Relaxed structures: PdNiP

Films of PdNiP with (100) faces were cut to different thicknesses. Each has the bulk's composition, and bare surfaces. Indices refer to the conventional cell of the ordered crystal (P4/nmm). The in-plane lattice was held at the bulk's, and all atoms relaxed.

PdNiP (P4/nmm), relaxed in PBEsol:
{"group": "P4/nmm", "origin": 2, "cell": {"a": 3.574, "c": 5.878}, "sites": [["Ni", "2a", 0.25, 0.75, 0], ["P", "2c", 0.25, 0.25, 0.2351], ["Pd", "2c", 0.25, 0.25, 0.6273]]}

The (100) surface of PdNiP (P4/nmm), 3.6 Å film, relaxed in r2SCAN:
6
Lattice="3.6315 0 0 0 5.8381 0 0 0 14.7873" pbc="T T F"
Ni 0 5.814 6.516
P 1.816 4.512 6.557
Pd 1.816 2.122 6.778
Pd 0 3.716 8.01
P 0 1.326 8.23
Ni 1.816 0.024 8.271

The (100) surface of PdNiP (P4/nmm), 3.6 Å film, relaxed in PBEsol:
6
Lattice="3.5743 0 0 0 5.878 0 0 0 14.7873" pbc="T T F"
Ni 0 5.855 6.517
P 1.787 4.522 6.563
Pd 1.787 2.129 6.789
Pd 0 3.749 7.998
P 0 1.356 8.224
Ni 1.787 0.023 8.27

The (100) surface of PdNiP (P4/nmm), 7.1 Å film, relaxed in r2SCAN:
12
Lattice="3.6315 0 0 0 5.8381 0 0 0 18.362" pbc="T T F"
P 1.816 4.521 6.404
Ni 0 5.734 6.572
Pd 1.816 2.157 6.833
P 0 1.344 8.21
Ni 1.816 5.767 8.311
Pd 0 3.695 8.371
Pd 1.816 2.144 9.991
Ni 0 0.072 10.051
P 1.816 4.494 10.152
Pd 0 3.681 11.529
Ni 1.816 0.105 11.79
P 0 1.317 11.958

The (100) surface of PdNiP (P4/nmm), 7.1 Å film, relaxed in PBEsol:
12
Lattice="3.5743 0 0 0 5.878 0 0 0 18.362" pbc="T T F"
P 1.787 4.524 6.439
Ni 0 5.781 6.59
Pd 1.787 2.17 6.862
P 0 1.37 8.226
Ni 1.787 5.805 8.317
Pd 0 3.732 8.381
Ni 0 0.073 10.045
Pd 1.787 2.146 9.981
P 1.787 4.508 10.136
Pd 0 3.708 11.5
Ni 1.787 0.097 11.772
P 0 1.354 11.923

The (100) surface of PdNiP (P4/nmm), 10.7 Å film, relaxed in r2SCAN:
18
Lattice="3.6315 0 0 0 5.8381 0 0 0 21.9367" pbc="T T F"
P 1.816 4.566 6.27
Ni 0 5.707 6.56
Pd 1.816 2.235 6.888
P 0 1.339 8.16
Ni 1.816 5.801 8.277
Pd 0 3.682 8.497
Ni 0 0.078 10.065
P 1.816 4.491 10.052
Pd 1.816 2.148 10.151
Pd 0 3.69 11.786
P 0 1.347 11.885
Ni 1.816 5.76 11.871
Pd 1.816 2.156 13.439
Ni 0 0.037 13.66
P 1.816 4.499 13.776
Pd 0 3.603 15.049
Ni 1.816 0.132 15.377
P 0 1.272 15.666

The (100) surface of PdNiP (P4/nmm), 10.7 Å film, relaxed in PBEsol:
18
Lattice="3.5743 0 0 0 5.878 0 0 0 21.9367" pbc="T T F"
P 1.787 4.56 6.337
Ni 0 5.753 6.606
Pd 1.787 2.234 6.923
P 0 1.367 8.203
Ni 1.787 5.839 8.315
Pd 0 3.721 8.505
Ni 0 0.078 10.08
Pd 1.787 2.16 10.147
P 1.787 4.499 10.063
Pd 0 3.718 11.79
P 0 1.379 11.874
Ni 1.787 5.8 11.856
Pd 1.787 2.157 13.432
Ni 0 0.039 13.622
P 1.787 4.511 13.733
Pd 0 3.644 15.014
Ni 1.787 0.125 15.331
P 0 1.318 15.6

The (100) surface of PdNiP (P4/nmm), 14.3 Å film, relaxed in r2SCAN:
24
Lattice="3.6315 0 0 0 5.8381 0 0 0 25.5114" pbc="T T F"
P 1.816 4.562 6.225
Ni 0 5.701 6.522
Pd 1.816 2.261 6.879
P 0 1.339 8.119
Ni 1.816 5.813 8.229
Pd 0 3.681 8.508
Ni 0 0.094 10.029
P 1.816 4.52 10.017
Pd 1.816 2.193 10.206
Ni 1.816 5.822 11.844
P 0 1.362 11.865
Pd 0 3.68 11.896
Pd 1.816 2.158 13.615
P 1.816 4.476 13.646
Ni 0 0.016 13.668
Pd 0 3.645 15.306
P 0 1.318 15.495
Ni 1.816 5.744 15.482
Pd 1.816 2.157 17.003
Ni 0 0.025 17.283
P 1.816 4.499 17.392
Pd 0 3.577 18.632
Ni 1.816 0.137 18.989
P 0 1.276 19.287

The (100) surface of PdNiP (P4/nmm), 14.3 Å film, relaxed in PBEsol:
24
Lattice="3.5743 0 0 0 5.878 0 0 0 25.5114" pbc="T T F"
P 1.787 4.528 6.336
Ni 0 5.723 6.603
Pd 1.787 2.219 6.933
P 0 1.342 8.198
Ni 1.787 5.822 8.305
Pd 0 3.693 8.526
Ni 0 0.062 10.078
P 1.787 4.499 10.065
Pd 1.787 2.173 10.198
P 0 1.386 11.873
Pd 0 3.695 11.89
Ni 1.787 5.854 11.859
Pd 1.787 2.183 13.622
P 1.787 4.492 13.639
Ni 0 0.024 13.652
Pd 0 3.705 15.313
P 0 1.379 15.446
Ni 1.787 5.816 15.433
Pd 1.787 2.185 16.985
Ni 0 0.056 17.206
P 1.787 4.536 17.313
Pd 0 3.659 18.579
Ni 1.787 0.155 18.908
P 0 1.35 19.175
